Relaxed structures: SnGe3Si10

In SnGe3Si10, one Ge atom in 9 (site 2 of 3) was replaced by In or Sb. All runs used one cell of 42 atoms, in which the atoms and the lattice relaxed.

In substituting for Ge (site 2 of 3) in SnGe3Si10 (R3m), 1 in 9, relaxed in r2SCAN:
42
Lattice="-5.9033 3.4082 0 -5.9033 -3.4083 0.0001 1.9675 1.136 22.749" pbc="T T T"
Si -9.838 1.13 0.863
Si -5.899 1.138 0.863
Si -1.973 1.14 0.863
Si -5.902 -1.137 1.61
Si -1.968 -1.134 1.61
Si -3.937 2.271 1.623
Si -5.901 -1.137 3.973
Si -1.968 -1.134 3.973
Si -3.937 2.271 3.982
Si -7.87 0.001 4.721
Si -3.936 -0.001 4.739
Si -0.001 0.001 4.739
Si -7.87 0 7.076
Si -3.935 -0.001 7.104
Si -0.001 0 7.104
Si -9.829 1.13 7.849
Si -5.912 1.131 7.848
Si -1.968 1.147 7.848
Ge -9.811 1.119 10.232
Ge -5.931 1.12 10.232
Ge -1.968 1.169 10.232
Sn -5.867 -1.157 11.416
Sn -1.968 -1.094 11.416
Sn -3.972 2.251 11.418
Si -5.8 -1.196 13.987
Si -1.968 -1.017 13.987
Si -4.039 2.212 13.988
In -7.871 0 14.832
Ge -3.936 0 14.824
Ge 0 0 14.824
Si -3.936 0 17.264
Si 0 0 17.264
Si -7.871 0 17.38
Si -3.941 -2.269 18.052
Si -5.899 1.139 18.051
Si -1.968 1.13 18.052
Si -3.952 -2.263 20.406
Si -5.887 1.145 20.405
Si -1.968 1.117 20.406
Ge -5.913 -1.13 21.205
Ge -7.871 2.261 21.205
Ge -3.927 2.277 21.205

In substituting for Ge (site 2 of 3) in SnGe3Si10 (R3m), 1 in 9, relaxed in PBEsol:
42
Lattice="-5.889 3.3998 0.0001 -5.8892 -3.4001 0.0001 1.9628 1.1332 22.7132" pbc="T T T"
Si -9.814 1.126 0.863
Si -5.885 1.136 0.863
Si -1.969 1.138 0.863
Si -5.887 -1.135 1.605
Si -1.963 -1.131 1.605
Si -3.928 2.265 1.622
Si -5.886 -1.135 3.964
Si -1.963 -1.13 3.964
Si -3.929 2.265 3.975
Si -7.851 0.001 4.705
Si -3.926 -0.002 4.728
Si -0.001 0.001 4.728
Si -7.851 0 7.056
Si -3.926 -0.001 7.089
Si -0.001 0.001 7.089
Si -9.805 1.126 7.828
Si -5.899 1.127 7.828
Si -1.964 1.146 7.828
Ge -9.781 1.112 10.212
Ge -5.923 1.114 10.211
Ge -1.964 1.173 10.211
Sn -5.847 -1.158 11.408
Sn -1.963 -1.085 11.408
Sn -3.969 2.242 11.41
Si -5.789 -1.191 13.972
Si -1.963 -1.018 13.972
Si -4.026 2.209 13.974
In -7.852 0 14.811
Ge -3.926 -0.001 14.807
Ge 0 0 14.807
Si -3.926 0 17.24
Si 0 0 17.24
Si -7.852 0 17.354
Si -3.932 -2.264 18.024
Si -5.883 1.136 18.022
Si -1.963 1.126 18.024
Si -3.943 -2.257 20.374
Si -5.872 1.143 20.372
Si -1.963 1.114 20.374
Ge -5.9 -1.127 21.172
Ge -7.851 2.254 21.172
Ge -3.916 2.272 21.172

Sb substituting for Ge (site 2 of 3) in SnGe3Si10 (R3m), 1 in 9, relaxed in r2SCAN:
42
Lattice="-5.9158 3.415 0.0002 -5.9162 -3.4157 0.0004 1.971 1.138 22.6496" pbc="T T T"
Si -9.86 1.136 0.874
Si -5.915 1.139 0.874
Si -1.973 1.139 0.874
Si -5.916 -1.139 1.612
Si -1.972 -1.138 1.612
Si -3.944 2.276 1.616
Si -5.916 -1.139 3.972
Si -1.972 -1.138 3.972
Si -3.944 2.276 3.975
Si -7.888 0 4.714
Si -3.944 -0.001 4.718
Si 0 0 4.718
Si -7.888 0 7.073
Si -3.944 -0.001 7.08
Si 0 0 7.08
Si -9.857 1.136 7.815
Si -5.919 1.136 7.815
Si -1.972 1.142 7.815
Ge -9.857 1.136 10.202
Ge -5.92 1.136 10.201
Ge -1.972 1.142 10.201
Sn -5.91 -1.143 11.291
Sn -1.972 -1.132 11.291
Sn -3.951 2.273 11.292
Si -5.783 -1.216 13.869
Si -1.973 -0.985 13.869
Si -4.078 2.199 13.869
Sb -7.889 -0.001 14.755
Ge -3.945 -0.001 14.794
Ge -0.001 0 14.794
Si -3.945 -0.001 17.212
Si -0.001 -0.001 17.212
Si -7.889 -0.001 17.358
Si -3.966 -2.266 17.974
Si -5.896 1.149 17.974
Si -1.973 1.114 17.974
Si -3.95 -2.275 20.327
Si -5.912 1.14 20.327
Si -1.973 1.132 20.327
Ge -5.921 -1.137 21.115
Ge -7.889 2.272 21.115
Ge -3.941 2.278 21.115

Sb substituting for Ge (site 2 of 3) in SnGe3Si10 (R3m), 1 in 9, relaxed in PBEsol:
42
Lattice="-5.8985 3.4047 0.0004 -5.8991 -3.4059 0.0008 1.9641 1.134 22.6231" pbc="T T T"
Si -9.831 1.132 0.878
Si -5.898 1.135 0.878
Si -1.968 1.136 0.878
Si -5.899 -1.136 1.61
Si -1.967 -1.135 1.609
Si -3.933 2.269 1.614
Si -5.898 -1.136 3.965
Si -1.967 -1.135 3.965
Si -3.933 2.269 3.968
Si -7.865 -0.001 4.698
Si -3.933 -0.001 4.703
Si -0.001 0 4.703
Si -7.865 -0.001 7.052
Si -3.933 -0.001 7.06
Si -0.001 0 7.059
Si -9.829 1.132 7.788
Si -5.902 1.133 7.787
Si -1.967 1.138 7.787
Ge -9.829 1.132 10.174
Ge -5.902 1.133 10.173
Ge -1.967 1.137 10.173
Sn -5.895 -1.139 11.289
Sn -1.967 -1.13 11.289
Sn -3.938 2.266 11.29
Si -5.766 -1.214 13.857
Si -1.968 -0.981 13.857
Si -4.069 2.191 13.857
Sb -7.867 -0.002 14.747
Ge -3.934 -0.001 14.791
Ge -0.002 -0.001 14.79
Si -3.935 -0.002 17.204
Si -0.002 -0.001 17.203
Si -7.867 -0.002 17.349
Si -3.956 -2.26 17.961
Si -5.88 1.145 17.96
Si -1.968 1.109 17.96
Si -3.94 -2.269 20.309
Si -5.896 1.136 20.308
Si -1.968 1.128 20.308
Ge -5.905 -1.135 21.096
Ge -7.867 2.264 21.096
Ge -3.931 2.271 21.096
